NbIr5Al4 (P4/mmm)

NbIr5Al4 was modelled from WIr5Al4 (P4/mmm) by replacing W by Nb.

Method
We optimised the atoms and lattice with plane-wave PBEsol, keeping the symmetry. For comparison we relaxed it with the hybrid HSE06.

Computing times, on virtual CPUs of a shared AMD EPYC server
Method | k-points | One run
PBEsol | 12×12×2 | 34 s on 1 CPU
r2SCAN | 12×12×2 | 59 s on 1 CPU
HSE06 | 11×11×2 | 51 s on 6 CPUs
HSE12+SOC | 11×11×2 | 2.5 min on 16 CPUs
PBEsol+DMFT (w2dynamics) | 14×14×2 | not given
One run is the wall time to compute the 10-atom cell from scratch, at fixed geometry with those k-points, plus any analysis of its bands, orbitals and charges, which differs between methods. DMFT's k-points and times are for primitive cells, which can have fewer atoms, and one run covers its bands and all the iterations of its loop.

The resistivity is only the part that phonons cause in a perfect, ordered crystal, by the Boltzmann equation with harmonic phonons and no thermal expansion. In tests, half of 74 compounds measured 1.1 to 2 times r2SCAN's value, or 1.2 to 2.1 times PBEsol's, in part from their defects. A quarter measured more, carbides often several times as much, and a few about a third less than was computed. Spin-orbit coupling is left out, and can matter with Ir: in tests with Ta, W, Re, Ir and Pt, leaving it out put the resistivity 4 to 36% low. The mean over directions is the inverse of the mean conductivity, and is near a polycrystal's value. HSE06 tends to make a metal's bands too wide and its moments too large, so a GGA is often nearer to measurement.

Properties
Formation energy (eV/atom): PBEsol gives −0.883, HSE06 gives −1.104
Volume per atom (Å³): PBEsol gives 13.79, HSE06 gives 13.75
Resistivity from phonons at 300 K (mean over directions), in μΩ cm: PBEsol gives 4.90
Bulk modulus (GPa): PBEsol gives 256

It has no band gap in PBEsol, and the states at the Fermi level are mainly Ir d and Nb d. It has none in HSE06 or HSE12+SOC either. Dynamical mean-field theory (PBEsol+DMFT in w2dynamics; U = 3 eV and J = 0.48 eV on Nb d) describes the paramagnet at 600 K. Such results depend on U and J. The paramagnet is a Fermi liquid. It has a mass enhancement of 1.0 and no large unscreened d moment.

Stability
At 0 K, PBEsol finds no imaginary vibration in a supercell of 500 atoms.

Structure
{"space_group": "P4/mmm (No. 123)", "abc_angstrom": [2.931, 2.931, 16.048], "angles": [90, 90, 90], "sites": [["Al", "2g", 0, 0, 0.2124], ["Al", "2g", 0, 0, 0.4044], ["Nb", "1a", 0, 0, 0], ["Ir", "1d", 0.5, 0.5, 0.5], ["Ir", "2h", 0.5, 0.5, 0.1184], ["Ir", "2h", 0.5, 0.5, 0.311]]}